Relaxed structures: CdHgSTe

In CdHgSTe, one Hg atom in 8 was replaced by Al, Ga or Bi. All runs used one cell of 32 atoms, in which the atoms and the lattice relaxed.

Al substituting for Hg in CdHgSTe (I212121), 1 in 8, relaxed in r2SCAN:
32
Lattice="6.2664 -6.2922 0 6.2031 6.2292 0 -6.2348 0.0315 12.3634" pbc="T T T"
Te 7.781 0.086 0.084
Te 4.672 2.982 0.084
Cd 6.258 -4.727 1.61
Hg 9.36 -1.612 1.632
Hg 3.125 -1.581 1.686
Cd 6.227 1.534 1.97
S 7.75 -3.181 3.034
S -1.499 0.019 3.034
S 1.612 -3.098 3.2
S 4.639 -0.064 3.2
Cd 6.244 -1.658 4.427
Cd 0.007 -1.504 4.427
Hg 3.21 -4.778 4.478
Hg 3.041 1.616 4.478
Te 7.779 -0.072 6.186
Te 4.675 3.14 6.186
Te 4.784 -3.228 6.317
Te 1.466 0.066 6.317
Cd 3.125 -1.581 7.924
Hg 6.227 1.534 7.875
Al -0.008 1.565 7.933
Cd 3.094 4.68 7.886
S -1.378 0.158 9.131
S 1.362 2.972 9.131
S 1.612 -3.14 9.259
S 4.638 -0.022 9.259
Cd 3.02 1.52 10.498
Cd -3.036 1.611 10.498
Hg 0.162 -1.61 10.777
Hg -0.178 4.74 10.777
Te -1.619 -3.148 12.259
Te -4.6 0.049 12.259

Al substituting for Hg in CdHgSTe (I212121), 1 in 8, relaxed in PBEsol:
32
Lattice="6.2034 -6.2168 0 6.1481 6.1619 0 -6.1758 0.0274 12.2593" pbc="T T T"
Te 7.704 0.086 0.078
Te 4.634 2.954 0.078
Cd 6.197 -4.669 1.603
Hg 9.271 -1.589 1.624
Hg 3.095 -1.561 1.669
Cd 6.169 1.52 1.941
S 7.689 -3.145 3.011
S -1.5 0.023 3.011
S 1.598 -3.061 3.166
S 4.592 -0.061 3.166
Hg 3.169 -4.712 4.444
Cd 6.188 -1.636 4.386
Cd 0.001 -1.487 4.386
Hg 3.021 1.59 4.444
Te 7.699 -0.064 6.13
Te 4.639 3.104 6.13
Te 4.73 -3.179 6.258
Te 1.46 0.057 6.258
Hg 6.169 1.52 7.825
Cd 3.067 4.628 7.81
Cd 3.095 -1.561 7.87
Al -0.007 1.547 7.872
S -1.39 0.137 9.071
S 1.376 2.958 9.071
S 1.577 -3.095 9.189
S 4.612 -0.027 9.189
Cd 3.016 1.5 10.432
Cd -3.03 1.595 10.432
Hg 0.11 -1.538 10.64
Hg -0.124 4.633 10.64
Te -1.59 -3.104 12.162
Te -4.572 0.037 12.162

Ga substituting for Hg in CdHgSTe (I212121), 1 in 8, relaxed in r2SCAN:
32
Lattice="6.2448 -6.2614 0 6.2328 6.2494 0 -6.2388 0.006 12.3633" pbc="T T T"
Te 7.783 0.11 0.061
Te 4.692 3.006 0.061
Cd 6.243 -4.698 1.634
Hg 9.36 -1.573 1.628
Hg 3.121 -1.567 1.692
Cd 6.237 1.558 1.953
S 7.753 -3.148 3.036
S -1.511 0.015 3.036
S 1.595 -3.095 3.186
S 4.646 -0.038 3.186
Cd 6.245 -1.626 4.427
Cd -0.003 -1.508 4.427
Hg 3.18 -4.764 4.496
Hg 3.061 1.63 4.496
Te 7.801 -0.064 6.183
Te 4.674 3.18 6.183
Te 4.757 -3.194 6.295
Te 1.485 0.061 6.295
Hg 6.237 1.558 7.841
Ga -0.001 1.564 7.905
Cd 3.121 -1.567 7.954
Cd 3.115 4.689 7.958
S -1.401 0.13 9.152
S 1.398 2.997 9.152
S 1.584 -3.129 9.254
S 4.658 -0.005 9.254
Cd 3.053 1.535 10.514
Cd -3.056 1.592 10.514
Hg 0.115 -1.581 10.754
Hg -0.118 4.709 10.754
Te -1.617 -3.148 12.265
Te -4.618 0.026 12.265

Ga substituting for Hg in CdHgSTe (I212121), 1 in 8, relaxed in PBEsol:
32
Lattice="6.1798 -6.1878 0 6.1758 6.1839 0 -6.1778 0.002 12.2633" pbc="T T T"
Te 7.704 0.109 0.053
Te 4.651 2.98 0.053
Cd 6.179 -4.641 1.632
Hg 9.267 -1.549 1.622
Hg 3.089 -1.547 1.677
Cd 6.177 1.544 1.922
S 4.67 -6.173 3.015
S 7.688 -3.109 3.015
S 1.581 -3.061 3.152
S 4.597 -0.034 3.152
Cd 6.186 -1.601 4.39
Cd -0.007 -1.494 4.39
Hg 3.14 -4.698 4.461
Hg 3.039 1.603 4.461
Te 7.722 -0.057 6.13
Te 4.633 3.146 6.13
Te 4.702 -3.145 6.235
Te 1.477 0.05 6.235
Ga 0 1.546 7.845
Hg 6.177 1.544 7.788
Cd 3.089 -1.547 7.897
Cd 3.087 4.638 7.888
S -1.411 0.11 9.092
S 1.41 2.983 9.092
S 1.553 -3.09 9.184
S 4.626 -0.005 9.184
Cd 3.041 1.519 10.449
Cd -3.042 1.574 10.449
Hg 0.079 -1.533 10.634
Hg -0.08 4.626 10.634
Te -1.591 -3.109 12.176
Te -4.585 0.018 12.176

Bi substituting for Hg in CdHgSTe (I212121), 1 in 8, relaxed in r2SCAN:
32
Lattice="6.2849 -6.2582 0 6.3687 6.3416 0 -6.3268 -0.0417 12.4494" pbc="T T T"
Te 4.741 -3.175 0.028
Te 1.565 0.067 0.028
Hg 9.48 -1.512 1.587
Hg 3.153 -1.554 1.67
Cd 6.295 -4.683 1.835
Cd 6.337 1.617 1.843
S 1.556 -3.126 3.106
S 7.874 -3.07 3.068
S 4.75 0.018 3.106
S 4.801 6.303 3.068
Hg 3.065 -4.819 4.431
Cd -0.032 -1.585 4.414
Cd 6.338 -1.523 4.414
Hg 3.241 1.711 4.431
Te 4.669 -3.097 6.158
Te 1.637 -0.011 6.158
Te 7.869 0.02 6.207
Te 4.806 3.214 6.207
Cd 3.195 4.746 7.913
Hg 6.337 1.617 7.959
Cd 3.153 -1.554 8.051
Bi 0.01 1.575 8.078
S 1.576 -3.131 9.323
S 4.73 0.022 9.323
S -1.716 -0.143 9.418
S 1.737 3.293 9.418
Cd -3.218 1.54 10.676
Cd 3.239 1.61 10.676
Hg 0.063 -1.641 10.868
Hg -0.042 4.791 10.868
Te 1.581 0.117 12.429
Te -1.56 3.033 12.429

Bi substituting for Hg in CdHgSTe (I212121), 1 in 8, relaxed in PBEsol:
32
Lattice="6.2117 -6.1942 0 6.2915 6.2739 0 -6.2516 -0.0398 12.354" pbc="T T T"
Te 4.685 -3.139 0.026
Te 1.547 0.062 0.026
Hg 9.367 -1.499 1.592
Hg 3.116 -1.539 1.667
Cd 6.222 -4.636 1.809
Cd 6.262 1.598 1.821
S 7.792 -3.046 3.044
S 4.731 6.242 3.044
S 1.546 -3.096 3.08
S 4.686 0.019 3.08
Hg 3.042 -4.751 4.415
Cd -0.038 -1.572 4.371
Cd 6.27 -1.505 4.371
Hg 3.189 1.673 4.415
Te 4.61 -3.042 6.102
Te 1.621 -0.035 6.102
Te 7.773 0.021 6.158
Te 4.75 3.175 6.158
Cd 3.156 4.695 7.843
Hg 6.262 1.598 7.903
Cd 3.116 -1.539 7.998
Bi 0.01 1.559 8.011
S 1.548 -3.102 9.255
S 4.684 0.025 9.255
S -1.698 -0.147 9.355
S 1.718 3.264 9.355
Cd -3.177 1.533 10.608
Cd 3.197 1.584 10.608
Hg 0.045 -1.609 10.759
Hg -0.025 4.726 10.759
Te 1.557 0.107 12.337
Te -1.537 3.01 12.337
